Orthorhombic PdCo2Si6 from first principles

PdCo2Si6 was built from RuCo2Si6 (Immm; itself made from CoSi2 by substitution) by replacing Ru by Pd.

Structure relaxed by PBEsol in the program VASP.

Computing times, on virtual CPUs of a shared server
Method | k-points | One run
PBEsol (VASP) | 8×8×8 | 2.6 min on 2 CPUs
LAK (VASP) | 8×8×8 | 6.2 min on 4 CPUs
One run is the wall time to compute the 9-atom cell from scratch, at fixed geometry with those k-points, plus any analysis of its bands, orbitals and charges, which differs between methods.

The density of states is a broadened average over interpolated bands, and can be 20% or more from the value at the Fermi level itself. The properties listed below are for a state with no moment on Co.

The crystal is orthorhombic (Immm). Its primitive cell in extended XYZ format, in Å:
9
Lattice="-3.7962 0 0 0 5.6147 0 1.8981 -2.8074 -5.6835" pbc="T T T"
Si 0 -1.488 -3.703
Si 0 1.488 -3.703
Si -1.898 1.32 -1.981
Si -1.898 4.295 -1.981
Si 0 4.355 0
Si 0 1.259 0
Co -1.898 2.807 -3.759
Co 0 0 -1.925
Pd -1.898 2.807 0

Formation energy (eV/atom): PBEsol gives −0.501
Volume per atom (Å³): PBEsol gives 13.46
Density of states at E_F (states/eV per atom): PBEsol gives 0.29

It has no band gap in PBEsol, and the states at the Fermi level are mainly Co d and Si p. Local-orbital PBE in the program CP2K disagrees on the formation energy, giving −0.318 eV/atom. The machine-learned potential SevenNet-l3i5 has no result, as it relaxes the crystal to another structure.